Relaxed structures: CdZnO2

The Zn and Cd atoms of CdZnO2 were arranged in different patterns on the sites that they share. All patterns used one cell of 16 atoms with 8 of these sites, and the atoms and the lattice relaxed.

CdZnO2 (P1), Cm order with 58% unlike pairs, relaxed in r2SCAN (VASP):
16
Lattice="6.2026 -1.7011 -0.0252 3.4062 1.7031 5.2899 -0.0011 -6.8084 -0.0006" pbc="T T T"
Zn 2.92 -5.105 0.489
Zn 2.92 -1.701 0.489
Zn 5.677 -6.813 0.801
Zn 5.677 -3.409 0.801
O 4.742 -5.109 1.362
O 4.743 -1.705 1.362
O 1.305 -5.104 1.645
O 1.306 -1.699 1.646
Cd 7.594 -5.102 2.991
Cd 7.595 -1.698 2.991
Cd 4.405 -5.104 3.557
Cd 4.406 -1.7 3.557
O 3.223 -3.402 4.199
O 3.224 0.002 4.199
O 6.262 -5.104 4.751
O 6.263 -1.699 4.751

CdZnO2 (P1), Cm order with 58% unlike pairs, relaxed in PBEsol (VASP):
16
Lattice="6.1882 -1.6965 -0.0125 3.4086 1.6969 5.2873 -0.0004 -6.7874 0.0002" pbc="T T T"
Zn 2.909 -5.089 0.493
Zn 2.909 -1.696 0.493
Zn 5.668 -6.788 0.816
Zn 5.669 -3.394 0.816
O 4.727 -5.091 1.363
O 4.727 -1.697 1.363
O 1.302 -5.09 1.656
O 1.302 -1.696 1.656
Cd 7.592 -5.09 3.009
Cd 7.592 -1.696 3.009
Cd 4.408 -5.091 3.55
Cd 4.408 -1.698 3.55
O 3.23 -3.394 4.199
O 3.231 -0.001 4.199
O 6.251 -5.089 4.752
O 6.251 -1.696 4.752

CdZnO2 (Pmc21), P1 order with 67% unlike pairs, relaxed in r2SCAN (VASP):
{"group": "Pmc2_1", "cell": {"a": 3.394, "b": 6.006, "c": 5.493}, "sites": [["Cd", "2a", 0, 0.3246, 0.0006], ["O", "2a", 0, 0.3177, 0.4067], ["O", "2b", 0.5, 0.1364, 0.8554], ["Zn", "2b", 0.5, 0.1632, 0.4979]]}

CdZnO2 (Pmc21), P1 order with 67% unlike pairs, relaxed in PBEsol (VASP):
{"group": "Pmc2_1", "cell": {"a": 3.38, "b": 5.989, "c": 5.493}, "sites": [["Cd", "2a", 0, 0.3262, 0.0011], ["O", "2a", 0, 0.3171, 0.4051], ["O", "2b", 0.5, 0.1378, 0.8558], ["Zn", "2b", 0.5, 0.1623, 0.4986]]}

CdZnO2 (Cm), P1 order with 54% unlike pairs, relaxed in r2SCAN (VASP):
{"group": "Cm", "cell": {"a": 10.999, "b": 6.835, "c": 8.1, "beta": 132.58}, "sites": [["Cd", "2a", 0.0778, 0.5, 0.1729], ["Cd", "2a", 0.1826, 0.5, 0.8457], ["Cd", "4b", 0.3275, 0.2499, 0.6577], ["O", "2a", 0.3745, 0, 0.1644], ["O", "2a", 0.4219, 0.5, 0.1969], ["O", "2a", 0.4824, 0, 0.8387], ["O", "2a", 0.49, 0.5, 0.857], ["O", "4b", 0.1232, 0.2302, 0.6529], ["O", "4b", 0.231, 0.2369, 0.3178], ["Zn", "2a", 0.0945, 0, 0.1729], ["Zn", "2a", 0.1601, 0, 0.8351], ["Zn", "4b", 0.4158, 0.2533, 0.3297]]}

CdZnO2 (Cm), P1 order with 54% unlike pairs, relaxed in PBEsol (VASP):
{"group": "Cm", "cell": {"a": 10.998, "b": 6.813, "c": 8.079, "beta": 132.67}, "sites": [["Cd", "2a", 0.0775, 0.5, 0.1729], ["Cd", "2a", 0.182, 0.5, 0.8455], ["Cd", "4b", 0.3271, 0.2505, 0.6577], ["O", "2a", 0.3751, 0, 0.1649], ["O", "2a", 0.4215, 0.5, 0.1964], ["O", "2a", 0.4821, 0, 0.838], ["O", "2a", 0.4906, 0.5, 0.8564], ["O", "4b", 0.1241, 0.2304, 0.6534], ["O", "4b", 0.2309, 0.2369, 0.3176], ["Zn", "2a", 0.0933, 0, 0.1723], ["Zn", "2a", 0.1608, 0, 0.8357], ["Zn", "4b", 0.4158, 0.2531, 0.3302]]}

CdZnO2 (Cm), Cm order with 50% unlike pairs, relaxed in r2SCAN (VASP):
{"group": "Cm", "cell": {"a": 5.871, "b": 3.391, "c": 5.647, "beta": 90.04}, "sites": [["Cd", "2a", 0.3326, 0, 0.4897], ["O", "2a", 0.1662, 0.5, 0.6537], ["O", "2a", 0.3339, 0, 0.099], ["Zn", "2a", 0.1674, 0.5, 0.9971]]}

CdZnO2 (Cm), Cm order with 50% unlike pairs, relaxed in PBEsol (VASP):
{"group": "Cm", "cell": {"a": 5.854, "b": 3.38, "c": 5.636, "beta": 90.0}, "sites": [["Cd", "2a", 0.1665, 0.5, 0.489], ["O", "2a", 0.1668, 0.5, 0.0992], ["O", "2a", 0.3332, 0, 0.6535], ["Zn", "2a", 0.3334, 0, 0.9977]]}
